Relaxed structures: W2MoN3

One point defect at a time was put into W2MoN3: N vacancy; B interstitial. The perfect cell has 24 atoms. Its lattice was held, and the atoms relaxed.

W2MoN3 (R32), relaxed in PBEsol (VASP):
{"group": "R32", "cell": {"a": 4.931, "c": 8.581}, "sites": [["Mo", "3b", 0, 0, 0.5], ["N", "9d", 0, 0.3295, 0], ["W", "6c", 0, 0, 0.1676]]}

A neutral N vacancy in W2MoN3 (R32), 24-atom cell, relaxed in PBEsol (VASP):
23
Lattice="-4.9312 -2.847 2.8603 -4.9312 2.847 -2.8603 0 -5.6941 -2.8603" pbc="T T T"
W -4.935 -2.834 -4.267
Mo -4.937 -0.016 -4.273
N -8.222 -5.671 -2.866
N -3.298 -2.832 -2.873
N -5.731 1.419 -2.872
N -5.731 -4.266 -2.849
N -0.815 -4.282 -2.805
N -3.298 -0.015 -2.848
W -4.935 -0.013 -1.454
W -4.936 -5.706 -1.424
W -7.403 -4.255 -1.437
W -2.457 -4.278 -1.421
Mo -4.937 -2.831 -1.447
W -7.388 -1.416 -1.44
W -2.472 -1.44 -1.423
Mo -7.383 1.424 -1.43
N -5.747 -1.412 -0.055
N -3.277 -5.668 0.001
N -5.793 -4.271 0
N -3.277 -2.873 -0.001
N -3.291 -0.024 0.005
W -4.936 -2.835 1.424
Mo -7.379 -1.424 1.43

A neutral B interstitial in W2MoN3 (R32), 24-atom cell, relaxed in PBEsol (VASP):
25
Lattice="-4.9312 -2.847 2.8603 -4.9312 2.847 -2.8603 0 -5.6941 -2.8603" pbc="T T T"
W -4.921 -2.766 -4.206
Mo -5.019 0.052 -4.098
N -5.764 -4.204 -2.823
N -3.322 -2.766 -2.756
N -5.669 1.557 -2.778
N -8.228 -5.585 -2.706
N -5.775 -1.417 -2.741
N -3.235 0.042 -2.717
B -8.195 -2.792 -2.218
W -4.993 -5.645 -1.509
W -2.383 -4.127 -1.519
Mo -7.298 1.392 -1.523
Mo -7.345 -7.052 -1.389
Mo -4.915 -2.831 -1.357
W -2.435 -1.369 -1.365
W -4.911 0.076 -1.403
W -7.303 -4.315 -1.235
W -7.316 -1.261 -1.228
N -3.244 -5.647 -0.693
N -3.284 0.082 -0.145
N -5.663 -7.043 0.028
N -5.678 -4.215 0.147
N -3.249 -2.865 0.055
N -5.675 -1.419 0.076
W -4.858 -2.788 1.496
